Relaxed structures from a DFT study of C on O's site in SiO2 (P3221)

They can include metastable forms and reference structures, such as a clean host or a free molecule. Learned potentials proposed many of the starting structures, and made any amorphous part.

A periodic cell (CO47Si24, charge +1, net moment 1 μB), relaxed in HSE06:
72
Lattice="-4.9196 -8.521 0 -9.8392 0 0 0 0 -10.8317" pbc="T T T"
Si -8.342 -6.353 -10.693
O -4.457 -1.518 -10.352
O -11.882 -6.13 -10.279
O -9.211 -1.983 -10.243
O -6.972 -5.925 -9.915
O -1.962 -2.301 -9.685
O -4.495 -6.775 -9.636
O -9.432 -6.691 -9.556
O -6.686 -2.65 -9.36
Si -3.439 -1.972 -9.168
Si -10.925 -6.461 -9.026
Si -8.352 -2.326 -8.94
Si -5.874 -6.517 -8.849
O -4.166 -3.301 -8.602
O -11.416 -7.799 -8.272
O -8.872 -3.665 -8.252
O -6.371 -7.918 -8.245
O -10.967 -5.235 -7.974
Si -5.64 -3.461 -8.009
O -3.487 -0.915 -7.97
O -8.277 -1.128 -7.907
C -5.611 -5.228 -7.547
Si -12.417 -8.43 -7.189
Si -7.466 -8.405 -7.169
Si -10.028 -4.178 -7.217
O -13.554 -7.416 -6.706
O -10.945 -2.968 -6.689
O -6.018 -2.599 -6.746
O -8.359 -7.19 -6.623
O -4.797 -5.177 -6.431
O -9.242 -4.809 -5.975
O -1.804 -0.58 -5.928
O -6.7 -0.358 -5.86
Si -3.963 -6.33 -5.556
Si -8.722 -6.214 -5.391
Si -1.244 -1.992 -5.402
Si -6.132 -1.779 -5.353
O -12.403 -5.987 -4.789
O -9.643 -1.796 -4.721
O -4.7 -1.647 -4.643
O -9.9 -6.864 -4.516
O -7.42 -5.903 -4.51
O -4.948 -6.808 -4.397
O -2.276 -2.598 -4.319
O -7.153 -2.505 -4.345
Si -11.27 -6.549 -3.732
Si -6.286 -6.518 -3.56
Si -8.592 -2.338 -3.629
Si -3.667 -2.287 -3.571
O -11.673 -7.937 -2.991
O -6.762 -7.932 -2.99
O -9.052 -3.743 -3.003
O -4.257 -3.68 -3.014
O -10.961 -5.473 -2.562
O -8.494 -1.273 -2.42
O -6.004 -5.502 -2.337
O -3.464 -1.294 -2.309
Si -9.91 -4.477 -1.851
Si -5.038 -4.35 -1.778
Si -7.603 -0.097 -1.798
Si -2.458 -0.169 -1.725
O -13.432 -7.483 -1.129
O -10.772 -3.413 -0.999
O -5.933 -3.226 -1.017
O -1.251 -0.819 -0.875
O -8.148 -7.671 -0.758
O -8.874 -5.177 -0.825
O -4.019 -4.94 -0.681
O -6.704 -0.758 -0.59
Si -13.376 -6.324 -0.013
Si -10.714 -2.132 -0.045
Si -5.9 -2.003 -0.004

A periodic cell (CO47Si24, net moment 2 μB), relaxed in HSE06:
72
Lattice="-4.9196 -8.521 0 -9.8392 0 0 0 0 -10.8317" pbc="T T T"
Si -6.081 -2.002 -10.83
Si -1.143 -1.98 -10.821
O -7.098 -6.167 -10.296
O -12.045 -6.012 -10.172
O -4.62 -1.79 -10.191
O -9.54 -1.73 -10.152
O -4.643 -6.881 -9.743
O -9.582 -6.785 -9.721
O -7.081 -2.468 -9.656
O -2.161 -2.489 -9.68
Si -6.121 -6.687 -9.123
Si -11.013 -6.511 -9.04
Si -3.616 -2.276 -9.028
Si -8.527 -2.22 -8.998
O -6.621 -8.078 -8.475
O -11.519 -7.88 -8.365
O -4.085 -3.662 -8.361
O -9.027 -3.611 -8.364
O -10.896 -5.384 -7.895
C -6.066 -5.438 -7.833
O -3.595 -1.183 -7.84
O -8.45 -1.114 -7.824
Si -12.462 -8.463 -7.195
Si -9.967 -4.257 -7.227
Si -2.621 -0.054 -7.244
Si -5.018 -4.163 -7.135
O -8.427 -7.376 -6.633
O -13.405 -7.298 -6.597
O -10.912 -3.135 -6.571
O -5.914 -2.954 -6.568
O -9.032 -4.894 -6.078
O -1.695 -0.645 -6.063
O -4.097 -4.786 -5.956
O -6.624 -0.512 -5.993
Si -8.517 -6.282 -5.448
Si -3.61 -6.217 -5.394
Si -1.171 -2.02 -5.413
Si -6.066 -1.89 -5.375
O -11.982 -6.028 -4.767
O -7.066 -6.049 -4.796
O -9.566 -1.758 -4.755
O -4.632 -1.66 -4.687
O -9.525 -6.779 -4.294
O -7.088 -2.469 -4.271
O -2.189 -2.536 -4.274
O -4.612 -6.748 -4.245
Si -10.964 -6.522 -3.622
Si -6.077 -6.527 -3.615
Si -3.621 -2.274 -3.59
Si -8.537 -2.239 -3.612
O -11.462 -7.906 -2.969
O -6.594 -7.908 -2.97
O -4.17 -3.653 -2.969
O -9.028 -3.623 -2.959
O -10.894 -5.386 -2.477
O -6.04 -5.4 -2.462
O -8.453 -1.115 -2.461
O -3.486 -1.21 -2.395
Si -12.417 -8.512 -1.821
Si -5.103 -4.268 -1.804
Si -9.971 -4.248 -1.812
Si -2.597 -0.015 -1.805
O -13.345 -7.351 -1.216
O -8.533 -7.428 -1.227
O -10.887 -3.1 -1.151
O -6.034 -3.125 -1.157
O -9.052 -4.903 -0.662
O -4.188 -4.899 -0.634
O -6.589 -0.619 -0.646
O -1.651 -0.591 -0.631
Si -8.58 -6.317 -0.061
Si -3.639 -6.282 -0.019

A periodic cell (CO47Si24, charge -1, net moment 1 μB), relaxed in HSE06:
72
Lattice="-4.9196 -8.521 0 -9.8392 0 0 0 0 -10.8317" pbc="T T T"
Si -3.659 -6.299 -10.817
Si -10.988 -1.996 -10.806
Si -6.062 -1.997 -10.83
O -7.063 -6.152 -10.283
O -12.043 -6.027 -10.172
O -4.61 -1.783 -10.183
O -9.54 -1.731 -10.157
O -4.663 -6.887 -9.726
O -9.574 -6.778 -9.727
O -7.087 -2.453 -9.676
O -2.166 -2.519 -9.676
Si -6.121 -6.591 -9.002
Si -11.004 -6.512 -9.043
Si -3.623 -2.308 -9.006
Si -8.525 -2.216 -9.002
O -6.61 -8.086 -8.505
O -11.505 -7.882 -8.364
O -4.122 -3.685 -8.377
O -9.047 -3.598 -8.379
O -10.894 -5.383 -7.902
O -3.567 -1.196 -7.841
O -8.438 -1.111 -7.83
C -6.295 -5.48 -7.67
Si -2.603 -0.036 -7.271
Si -12.449 -8.463 -7.193
Si -9.966 -4.255 -7.234
Si -5.133 -4.269 -7.207
O -8.477 -7.44 -6.602
O -13.391 -7.309 -6.59
O -10.912 -3.125 -6.584
O -5.873 -2.926 -6.621
O -9.069 -4.883 -6.061
O -1.681 -0.632 -6.074
O -4.126 -4.785 -5.998
O -6.617 -0.514 -5.992
Si -8.497 -6.275 -5.491
Si -3.637 -6.193 -5.42
Si -1.171 -2.009 -5.428
Si -6.049 -1.911 -5.416
O -12.013 -6.002 -4.766
O -9.568 -1.762 -4.757
O -7.101 -6.046 -4.734
O -4.638 -1.667 -4.68
O -9.535 -6.753 -4.328
O -4.619 -6.746 -4.256
O -7.083 -2.481 -4.305
O -2.184 -2.524 -4.281
Si -10.963 -6.499 -3.651
Si -6.074 -6.527 -3.607
Si -3.618 -2.268 -3.596
Si -8.519 -2.238 -3.63
O -11.457 -7.878 -2.974
O -4.149 -3.646 -2.954
O -6.564 -7.914 -2.948
O -9.013 -3.607 -2.948
O -10.883 -5.371 -2.494
O -8.423 -1.107 -2.485
O -6.013 -5.404 -2.448
O -3.488 -1.192 -2.408
Si -12.403 -8.498 -1.828
Si -9.955 -4.251 -1.809
Si -5.079 -4.273 -1.79
Si -2.59 -0.012 -1.797
O -13.339 -7.358 -1.2
O -8.511 -7.42 -1.214
O -6.011 -3.123 -1.155
O -10.878 -3.114 -1.14
O -9.031 -4.909 -0.668
O -6.564 -0.619 -0.667
O -4.162 -4.905 -0.629
O -1.661 -0.622 -0.632
Si -8.533 -6.309 -0.036

A periodic cell (CO47Si24, charge -2), relaxed in HSE06:
72
Lattice="-4.9196 -8.521 0 -9.8392 0 0 0 0 -10.8317" pbc="T T T"
Si -3.676 -6.262 -10.77
Si -6.153 -2 -10.822
O -7.075 -6.111 -10.257
O -12.037 -6.052 -10.155
O -9.655 -1.621 -10.163
O -4.747 -1.766 -10.087
O -9.561 -6.765 -9.67
O -7.228 -2.506 -9.737
O -2.282 -2.496 -9.744
O -4.667 -6.699 -9.596
Si -6.173 -6.596 -8.959
Si -11.01 -6.546 -9.015
Si -3.705 -2.339 -8.991
Si -8.646 -2.193 -9.048
O -6.633 -8.153 -8.642
O -9.266 -3.557 -8.49
O -11.516 -7.935 -8.374
O -4.217 -3.732 -8.383
O -10.925 -5.445 -7.847
O -3.567 -1.258 -7.8
O -8.473 -1.128 -7.847
C -6.295 -5.584 -7.542
Si -2.534 -0.104 -7.333
Si -12.459 -8.504 -7.189
Si -9.956 -4.313 -7.24
Si -5.129 -4.345 -7.138
O -8.234 -7.392 -6.671
O -13.354 -7.34 -6.555
O -5.926 -3.057 -6.509
O -10.898 -3.281 -6.448
Si -7.563 -5.925 -6.337
O -8.824 -4.88 -6.28
O -1.551 -0.734 -6.209
O -4.017 -4.803 -6.005
O -6.632 -0.612 -6.023
Si -13.377 -6.212 -5.377
Si -10.961 -2.056 -5.413
Si -6.067 -1.962 -5.365
O -11.919 -6.042 -4.752
O -6.952 -5.838 -4.83
O -9.518 -1.788 -4.756
O -4.62 -1.706 -4.728
O -4.573 -6.731 -4.235
O -7.066 -2.459 -4.189
O -2.156 -2.429 -4.238
O -9.415 -6.86 -4.018
Si -6.064 -6.451 -3.667
Si -10.851 -6.557 -3.593
Si -8.537 -2.26 -3.564
Si -3.616 -2.224 -3.598
O -6.62 -7.824 -3.017
O -11.642 -7.85 -2.928
O -9.06 -3.628 -2.92
O -4.119 -3.608 -2.942
O -11.014 -5.37 -2.424
O -5.979 -5.38 -2.448
O -8.523 -1.139 -2.405
O -3.56 -1.129 -2.433
Si -7.57 -8.451 -1.877
Si -12.518 -8.49 -1.782
Si -10.024 -4.289 -1.802
Si -5.053 -4.251 -1.794
O -8.538 -7.401 -1.157
O -13.479 -7.408 -1.071
O -10.91 -3.11 -1.13
O -5.995 -3.11 -1.149
O -1.709 -0.598 -0.737
O -9.08 -4.894 -0.633
O -4.131 -4.872 -0.626
O -6.651 -0.616 -0.633
Si -8.55 -6.28 -0.008
Si -1.235 -1.952 -0.024

A periodic cell (CO47Si24, charge +4), relaxed in HSE06:
72
Lattice="-4.9196 -8.521 0 -9.8392 0 0 0 0 -10.8317" pbc="T T T"
Si -6.154 -2.091 -10.732
O -7.057 -6.298 -10.334
O -4.639 -7.177 -10.1
O -12.183 -6.032 -10.121
O -4.694 -1.949 -10.084
O -9.544 -1.548 -10.083
Si -6.176 -7.586 -9.97
O -2.144 -2.451 -9.808
O -9.583 -6.352 -9.574
O -7.169 -2.48 -9.538
Si -11.074 -6.433 -9.058
Si -3.559 -2.372 -9.052
Si -8.581 -2.1 -8.89
O -6.564 -8.174 -8.55
O -3.742 -3.891 -8.479
O -11.35 -7.815 -8.308
O -9.276 -3.438 -8.283
O -11.41 -5.2 -7.853
O -3.521 -1.33 -7.83
C -5.44 -5.375 -7.713
O -8.4 -0.945 -7.738
O -6.502 -5.051 -7.588
Si -3.335 -5.026 -7.452
Si -2.615 -0.106 -7.304
Si -12.366 -8.313 -7.169
Si -10.169 -4.134 -7.162
O -8.464 -7.421 -6.775
O -13.17 -6.823 -6.775
O -11.121 -3.104 -6.431
O -9.321 -5.054 -6.197
O -1.674 -0.545 -6.075
O -3.696 -4.646 -5.924
O -6.683 -0.165 -5.799
Si -8.628 -6.367 -5.568
Si -1.242 -1.901 -5.335
Si -3.597 -6.099 -5.192
O -7.232 -6.017 -4.868
O -9.589 -1.7 -4.766
Si -6.164 -0.92 -4.481
O -9.593 -6.92 -4.375
O -4.809 -6.734 -4.42
O -12.088 -6.114 -4.392
O -4.632 -1.324 -4.424
O -2.227 -2.348 -4.154
O -7.09 -2.165 -4.127
Si -6.243 -6.457 -3.684
Si -8.623 -2.2 -3.587
Si -10.875 -6.599 -3.492
Si -3.629 -2.146 -3.425
O -11.352 -8.26 -3.142
O -9.054 -3.66 -3.083
O -4.254 -3.544 -2.958
O -6.728 -7.801 -2.905
O -6.113 -5.324 -2.566
O -8.603 -1.132 -2.352
O -10.706 -5.551 -2.293
O -3.393 -1.241 -2.088
Si -9.881 -4.211 -1.819
Si -5.19 -4.232 -1.833
Si -7.487 -0.134 -1.798
Si -7.621 -8.384 -1.713
O -13.034 -7.219 -1.489
O -10.765 -2.959 -1.232
O -8.703 -7.367 -1.094
O -6.142 -3.171 -1.091
O -4.256 -4.948 -0.717
O -8.896 -4.719 -0.646
O -6.606 -0.676 -0.586
O -1.616 -0.284 -0.387
Si -13.469 -6.321 -0.22
Si -8.585 -6.151 -0.011
Si -10.901 -1.936 -0.005

A periodic cell (CO47Si24, charge +4), relaxed in DD-RSH-CAM:
72
Lattice="-4.9196 -8.521 0 -9.8392 0 0 0 0 -10.8317" pbc="T T T"
Si -13.318 -6.423 -10.74
O -9.558 -1.764 -10.281
O -11.827 -6.166 -10.205
O -4.592 -1.641 -10.202
O -9.422 -6.764 -9.691
O -2.128 -2.396 -9.713
O -7.027 -2.284 -9.687
O -4.285 -6.899 -9.383
O -6.953 -5.358 -9.23
Si -8.506 -2.134 -9.183
Si -3.524 -2.002 -9.088
Si -10.833 -6.388 -8.984
C -6.245 -4.891 -8.542
O -4.051 -3.305 -8.291
Si -4.598 -7.855 -8.198
O -8.901 -3.271 -8.187
O -8.465 -0.676 -8.222
O -11.252 -7.67 -8.113
O -10.724 -5.128 -8.068
O -3.393 -0.813 -8.044
O -6.094 -8.001 -7.885
Si -4.998 -3.965 -7.273
Si -12.208 -8.47 -7.194
Si -9.912 -4.06 -7.204
Si -7.44 -8.461 -7.055
O -13.517 -7.474 -6.789
O -8.233 -7.173 -6.602
O -10.943 -3.042 -6.569
O -4.375 -5.128 -6.451
O -6.087 -3.133 -6.544
O -9.039 -4.788 -6.105
O -6.679 -0.748 -6.035
O -1.972 -0.731 -5.811
Si -3.841 -6.299 -5.521
Si -8.6 -6.155 -5.41
Si -6.162 -2.106 -5.297
Si -1.286 -2.076 -5.307
O -12.223 -6.155 -4.984
O -4.715 -2.017 -4.682
O -9.684 -1.735 -4.72
O -4.884 -6.762 -4.47
O -9.778 -6.741 -4.504
O -7.304 -5.881 -4.536
O -7.24 -2.537 -4.255
O -2.248 -2.744 -4.229
Si -11.181 -6.524 -3.792
Si -6.208 -6.509 -3.576
Si -8.667 -2.254 -3.606
Si -3.657 -2.447 -3.541
O -11.688 -7.841 -3.062
O -6.669 -7.928 -3.039
O -9.197 -3.628 -3.013
O -4.12 -3.77 -2.793
O -11.117 -5.363 -2.696
O -3.53 -1.254 -2.498
O -8.512 -1.168 -2.456
O -5.921 -5.545 -2.345
Si -10.203 -4.272 -1.994
Si -7.532 -0.068 -1.871
Si -2.583 -0.136 -1.918
Si -5.017 -4.431 -1.654
O -8.472 -7.555 -1.225
O -11.01 -3.19 -1.172
O -13.311 -7.57 -0.988
O -9.309 -5.068 -0.875
O -5.911 -3.318 -0.937
O -6.448 -0.728 -0.897
O -1.641 -0.666 -0.761
O -4.157 -5.115 -0.473
Si -9.076 -6.485 -0.342
Si -5.976 -1.992 -0.07
Si -1.175 -2.025 -0.097

A periodic cell (CO47Si24, charge +3, net moment 1 μB), relaxed in DD-RSH-CAM:
72
Lattice="-4.9196 -8.521 0 -9.8392 0 0 0 0 -10.8317" pbc="T T T"
O -9.581 -1.821 -10.296
O -11.854 -6.076 -10.246
O -4.624 -1.755 -10.219
O -9.461 -6.764 -9.715
O -2.164 -2.435 -9.732
O -4.306 -6.983 -9.601
O -7.091 -2.173 -9.606
Si -3.58 -2.134 -9.091
Si -8.574 -2.004 -9.107
Si -10.869 -6.331 -9.025
O -6.798 -5.537 -8.692
O -4.058 -3.468 -8.333
Si -4.793 -7.549 -8.223
O -8.575 -0.524 -8.235
O -11.318 -7.574 -8.126
C -5.832 -5.56 -8.075
O -10.691 -5.055 -8.14
O -8.959 -3.109 -8.065
O -6.159 -8.252 -8.001
O -3.504 -0.952 -8.025
Si -12.334 -8.373 -7.26
Si -4.948 -4.063 -7.196
Si -9.915 -4.043 -7.183
Si -2.572 -0.045 -7.122
O -13.585 -7.265 -6.834
O -8.245 -7.239 -6.69
O -6.042 -3.11 -6.599
O -11.004 -3.146 -6.461
O -9.03 -4.844 -6.139
O -4.114 -4.811 -6.074
O -6.803 -0.711 -6.13
O -2.047 -0.775 -5.826
Si -8.523 -6.207 -5.493
Si -3.718 -6.2 -5.446
Si -6.225 -2.054 -5.405
Si -1.37 -2.102 -5.275
O -12.068 -6.273 -4.985
O -7.162 -5.942 -4.708
O -4.822 -1.867 -4.697
O -9.789 -1.719 -4.668
O -9.611 -6.784 -4.474
O -4.749 -6.735 -4.404
O -7.317 -2.534 -4.384
O -2.367 -2.716 -4.197
Si -11.03 -6.609 -3.791
Si -6.145 -6.506 -3.622
Si -3.781 -2.334 -3.562
Si -8.69 -2.238 -3.64
O -11.505 -7.947 -3.082
O -6.616 -7.914 -3.062
O -9.19 -3.611 -3.014
O -4.294 -3.62 -2.786
O -11.009 -5.446 -2.686
O -8.461 -1.153 -2.503
O -3.586 -1.127 -2.54
O -5.987 -5.503 -2.399
Si -10.163 -4.292 -1.987
Si -7.458 -0.078 -1.911
Si -2.547 -0.108 -1.942
Si -5.123 -4.381 -1.662
O -13.214 -7.465 -1.164
O -8.336 -7.485 -1.186
O -11.032 -3.254 -1.172
O -9.232 -5.025 -0.857
O -6.071 -3.358 -0.88
O -6.465 -0.747 -0.86
O -1.629 -0.734 -0.821
O -4.171 -5.078 -0.571
Si -8.988 -6.435 -0.313
Si -11.031 -2.075 -0.1
Si -13.309 -6.382 -0.021
Si -6.062 -2.025 -0.007

A periodic cell (CO47Si24, charge +1, net moment 1 μB), relaxed in DD-RSH-CAM:
72
Lattice="-4.9196 -8.521 0 -9.8392 0 0 0 0 -10.8317" pbc="T T T"
Si -13.414 -6.364 -10.829
Si -8.346 -6.424 -10.717
O -4.45 -1.521 -10.373
O -11.967 -6.14 -10.208
O -9.222 -1.996 -10.187
O -7.056 -5.937 -9.871
O -4.591 -6.755 -9.673
O -9.502 -6.739 -9.668
O -1.973 -2.303 -9.721
O -6.657 -2.624 -9.34
Si -3.428 -1.95 -9.201
Si -10.925 -6.427 -9.041
Si -8.316 -2.266 -8.92
Si -5.919 -6.475 -8.845
O -4.188 -3.223 -8.612
O -6.38 -7.832 -8.17
O -11.388 -7.683 -8.178
O -8.791 -3.556 -8.16
O -10.835 -5.157 -8.084
Si -5.646 -3.399 -8.024
O -8.198 -1.033 -7.968
O -3.434 -0.882 -8.038
C -5.603 -5.171 -7.578
Si -12.395 -8.373 -7.168
Si -7.457 -8.422 -7.162
Si -9.95 -4.17 -7.217
O -6.019 -2.563 -6.76
O -13.543 -7.409 -6.669
O -10.891 -3.036 -6.627
O -8.381 -7.292 -6.543
O -4.749 -5.154 -6.501
O -9.192 -4.89 -6.035
O -1.79 -0.657 -5.987
O -6.717 -0.366 -5.863
Si -4.003 -6.299 -5.579
Si -8.774 -6.276 -5.38
Si -1.27 -2.037 -5.397
Si -6.173 -1.782 -5.367
O -12.489 -5.997 -4.744
O -10.012 -6.839 -4.566
O -9.73 -1.839 -4.639
O -4.782 -1.679 -4.61
O -5.054 -6.734 -4.489
O -7.541 -5.999 -4.427
O -2.362 -2.591 -4.377
O -7.234 -2.497 -4.422
Si -11.323 -6.513 -3.728
Si -6.313 -6.492 -3.557
Si -8.609 -2.331 -3.623
Si -3.698 -2.253 -3.581
O -11.684 -7.858 -2.923
O -6.644 -7.887 -2.894
O -9.021 -3.703 -2.937
O -4.24 -3.6 -2.929
O -10.949 -5.408 -2.628
O -8.437 -1.242 -2.474
O -5.999 -5.42 -2.42
O -3.424 -1.213 -2.396
Si -9.87 -4.515 -1.857
Si -5.027 -4.35 -1.774
Si -7.581 -0.105 -1.785
Si -2.384 -0.197 -1.724
O -13.405 -7.563 -1.042
O -8.853 -5.337 -0.935
O -10.664 -3.52 -0.894
O -5.887 -3.28 -0.934
O -1.224 -0.968 -0.947
O -8.019 -7.759 -0.682
O -4.03 -5.034 -0.744
O -6.692 -0.825 -0.623
Si -10.687 -2.198 -0.029
Si -5.879 -2.019 0.001

A periodic cell (CO47Si24, net moment 2 μB), relaxed in DD-RSH-CAM:
72
Lattice="-4.9196 -8.521 0 -9.8392 0 0 0 0 -10.8317" pbc="T T T"
Si -10.993 -2.004 -10.822
Si -6.096 -2.03 -10.83
O -7.166 -6.187 -10.246
O -12.11 -6.027 -10.119
O -4.682 -1.807 -10.139
O -9.602 -1.745 -10.098
O -4.704 -6.871 -9.801
O -9.651 -6.77 -9.779
O -7.145 -2.453 -9.709
O -2.22 -2.47 -9.734
Si -6.137 -6.669 -9.134
Si -11.03 -6.482 -9.043
Si -8.543 -2.195 -8.998
Si -3.627 -2.246 -9.03
O -6.602 -8.02 -8.43
O -11.5 -7.814 -8.314
O -4.056 -3.595 -8.311
O -9.009 -3.549 -8.308
O -10.851 -5.336 -7.955
C -6.034 -5.393 -7.873
O -8.405 -1.067 -7.878
O -3.555 -1.135 -7.892
Si -12.431 -8.459 -7.196
Si -9.938 -4.258 -7.229
Si -2.591 -0.055 -7.243
Si -4.973 -4.153 -7.127
O -8.381 -7.422 -6.577
O -13.363 -7.341 -6.545
O -10.866 -3.185 -6.515
O -5.865 -2.995 -6.506
O -9.014 -4.955 -6.135
O -1.679 -0.712 -6.115
O -4.076 -4.843 -5.998
O -6.606 -0.568 -6.042
Si -8.533 -6.306 -5.447
Si -3.623 -6.243 -5.388
Si -1.188 -2.051 -5.411
Si -6.084 -1.911 -5.37
O -7.13 -6.063 -4.741
O -12.042 -6.045 -4.707
O -9.632 -1.776 -4.699
O -4.697 -1.674 -4.632
O -9.586 -6.763 -4.344
O -4.673 -6.732 -4.294
O -7.152 -2.452 -4.322
O -2.256 -2.523 -4.328
Si -10.975 -6.497 -3.619
Si -6.093 -6.5 -3.614
Si -3.638 -2.251 -3.592
Si -8.553 -2.213 -3.612
O -11.438 -7.846 -2.917
O -6.576 -7.846 -2.916
O -9.01 -3.56 -2.905
O -4.153 -3.596 -2.919
O -5.997 -5.354 -2.513
O -10.85 -5.338 -2.531
O -3.441 -1.165 -2.455
O -8.407 -1.069 -2.517
Si -12.383 -8.514 -1.824
Si -5.074 -4.27 -1.805
Si -9.942 -4.246 -1.813
Si -2.566 -0.016 -1.805
O -8.495 -7.477 -1.18
O -13.297 -7.4 -1.162
O -5.99 -3.173 -1.104
O -10.842 -3.145 -1.097
O -9.037 -4.966 -0.72
O -4.169 -4.96 -0.69
O -6.569 -0.684 -0.702
O -1.63 -0.65 -0.68
Si -8.602 -6.346 -0.066
Si -3.652 -6.309 -0.023

A periodic cell (CO47Si24, charge -1, net moment 1 μB), relaxed in DD-RSH-CAM:
72
Lattice="-4.9196 -8.521 0 -9.8392 0 0 0 0 -10.8317" pbc="T T T"
Si -3.674 -6.327 -10.822
Si -11.003 -2.018 -10.805
O -7.129 -6.179 -10.237
O -12.111 -6.042 -10.117
O -4.676 -1.801 -10.13
O -9.605 -1.745 -10.1
O -4.727 -6.877 -9.786
O -9.642 -6.76 -9.785
O -2.229 -2.495 -9.726
O -7.151 -2.434 -9.731
Si -6.135 -6.583 -9.015
Si -11.021 -6.48 -9.047
Si -3.64 -2.281 -9.005
Si -8.54 -2.186 -9.001
O -6.598 -8.049 -8.476
O -11.484 -7.811 -8.311
O -4.095 -3.626 -8.327
O -9.025 -3.531 -8.318
O -10.846 -5.329 -7.965
O -3.539 -1.153 -7.885
O -8.39 -1.06 -7.883
C -6.24 -5.454 -7.7
Si -2.574 -0.043 -7.271
Si -12.419 -8.454 -7.192
Si -9.933 -4.254 -7.233
Si -5.086 -4.26 -7.197
O -8.411 -7.471 -6.558
O -5.819 -2.963 -6.561
O -13.349 -7.343 -6.542
O -10.867 -3.176 -6.527
O -9.052 -4.95 -6.115
O -1.662 -0.701 -6.129
O -4.092 -4.832 -6.034
O -6.599 -0.565 -6.037
Si -8.514 -6.305 -5.481
Si -3.647 -6.216 -5.415
Si -1.189 -2.041 -5.427
Si -6.066 -1.931 -5.409
O -7.166 -6.064 -4.684
O -12.07 -6.023 -4.708
O -9.635 -1.78 -4.7
O -4.71 -1.676 -4.617
O -9.599 -6.747 -4.379
O -7.152 -2.462 -4.359
O -4.683 -6.729 -4.309
O -2.255 -2.511 -4.337
Si -10.977 -6.475 -3.647
Si -6.09 -6.499 -3.609
Si -8.538 -2.21 -3.63
Si -3.636 -2.242 -3.596
O -11.435 -7.816 -2.92
O -6.546 -7.849 -2.893
O -4.131 -3.588 -2.905
O -8.995 -3.541 -2.893
O -5.974 -5.355 -2.503
O -10.834 -5.321 -2.55
O -8.38 -1.058 -2.542
O -3.438 -1.147 -2.466
Si -12.37 -8.501 -1.83
Si -5.051 -4.275 -1.794
Si -9.924 -4.248 -1.81
Si -2.558 -0.013 -1.797
O -8.477 -7.47 -1.169
O -13.293 -7.411 -1.144
O -10.83 -3.159 -1.082
O -5.968 -3.174 -1.102
O -9.016 -4.971 -0.724
O -4.146 -4.969 -0.687
O -6.545 -0.685 -0.724
O -1.64 -0.677 -0.681
Si -8.556 -6.338 -0.043
Si -6.081 -2.026 0

A periodic cell (CO47Si24, charge -2), relaxed in DD-RSH-CAM:
72
Lattice="-4.9196 -8.521 0 -9.8392 0 0 0 0 -10.8317" pbc="T T T"
Si -3.681 -6.28 -10.776
Si -6.177 -2.034 -10.822
O -7.136 -6.124 -10.2
O -12.087 -6.052 -10.111
O -9.73 -1.632 -10.102
O -4.823 -1.793 -10.033
O -7.303 -2.486 -9.793
O -2.359 -2.471 -9.791
O -9.622 -6.753 -9.733
O -4.709 -6.673 -9.648
Si -6.171 -6.587 -8.968
Si -11.021 -6.514 -9.02
Si -3.737 -2.325 -8.989
Si -8.667 -2.16 -9.045
O -6.614 -8.127 -8.632
O -9.237 -3.491 -8.416
O -11.495 -7.869 -8.333
O -4.22 -3.694 -8.342
O -10.875 -5.395 -7.905
O -8.435 -1.067 -7.909
O -3.549 -1.231 -7.844
C -6.27 -5.6 -7.544
Si -2.5 -0.129 -7.353
Si -12.428 -8.496 -7.198
Si -9.916 -4.317 -7.231
Si -5.107 -4.366 -7.135
O -8.142 -7.425 -6.662
O -13.303 -7.372 -6.512
O -10.837 -3.339 -6.382
O -5.887 -3.123 -6.45
Si -7.536 -5.95 -6.331
O -8.802 -4.944 -6.326
O -1.532 -0.819 -6.281
O -6.624 -0.683 -6.087
O -4.003 -4.856 -6.038
Si -13.382 -6.234 -5.373
Si -10.981 -2.09 -5.419
Si -6.093 -1.996 -5.371
O -6.957 -5.87 -4.825
O -11.97 -6.05 -4.698
O -9.595 -1.789 -4.697
O -4.703 -1.717 -4.67
O -4.604 -6.727 -4.268
O -2.235 -2.42 -4.312
O -7.141 -2.44 -4.244
O -9.471 -6.825 -4.035
Si -6.057 -6.431 -3.669
Si -10.877 -6.517 -3.576
Si -8.564 -2.227 -3.564
Si -3.639 -2.192 -3.604
O -6.605 -7.759 -2.967
O -11.626 -7.778 -2.858
O -9.054 -3.559 -2.862
O -4.106 -3.538 -2.889
O -10.976 -5.312 -2.451
O -5.937 -5.325 -2.514
O -8.486 -1.087 -2.454
O -3.51 -1.076 -2.494
Si -7.536 -8.447 -1.874
Si -12.488 -8.49 -1.774
Si -10 -4.271 -1.789
Si -5.027 -4.246 -1.798
O -8.489 -7.432 -1.121
O -5.962 -3.161 -1.096
O -10.871 -3.14 -1.063
O -13.433 -7.462 -1.007
O -1.695 -0.646 -0.778
O -9.062 -4.942 -0.678
O -4.115 -4.936 -0.688
O -6.629 -0.683 -0.688
Si -8.565 -6.299 -0.013
Si -1.262 -1.967 -0.013
